Relaxed structures: CuO

The outermost plane of O on both faces of a (101) film of CuO was replaced by S or Se. The film has 12 atoms in its cell. They relaxed, at the in-plane lattice that an earlier step gave it.

A (101) film of CuO, about 8 Å thick, relaxed in PBEsol (VASP):
12
Lattice="5.8651 0 0 0 2.8952 0 0 0 19.2994" pbc="T T F"
O 0.467 1.464 6.618
Cu 1.573 0.017 7.101
Cu 4.598 1.464 7.167
O 2.767 1.464 7.62
O 4.818 1.464 9.202
Cu 0.087 0.017 9.65
Cu 3.019 1.464 9.65
O 1.221 1.464 10.097
O 3.272 1.464 11.68
Cu 1.441 1.464 12.133
Cu 4.466 0.017 12.198
O 5.572 1.464 12.681

A (101) film of CuO, about 8 Å thick, with S for the outermost O, spin-polarized, relaxed in PBEsol (VASP):
12
Lattice="5.8651 0 0 0 2.8952 0 0 0 19.0622" pbc="T T F"
S 0.371 1.464 5.781
Cu 1.638 0.017 6.848
Cu 4.516 1.464 7.013
O 2.695 1.464 7.594
O 4.836 1.464 9.034
Cu 0.087 0.017 9.531
Cu 3.019 1.464 9.531
O 1.203 1.464 10.029
O 3.344 1.464 11.468
Cu 1.523 1.464 12.049
Cu 4.401 0.017 12.215
S 5.668 1.464 13.281

A (101) film of CuO, about 8 Å thick, with Se for the outermost O, spin-polarized, relaxed in PBEsol (VASP):
12
Lattice="5.8651 0 0 0 2.8952 0 0 0 19.0622" pbc="T T F"
Se 0.296 1.464 5.553
Cu 1.639 0.017 6.823
Cu 4.441 1.464 6.996
O 2.641 1.464 7.629
O 4.844 1.464 8.995
Cu 0.087 0.017 9.531
Cu 3.019 1.464 9.531
O 1.194 1.464 10.067
O 3.398 1.464 11.434
Cu 1.598 1.464 12.066
Cu 4.4 0.017 12.24
Se 5.742 1.464 13.509
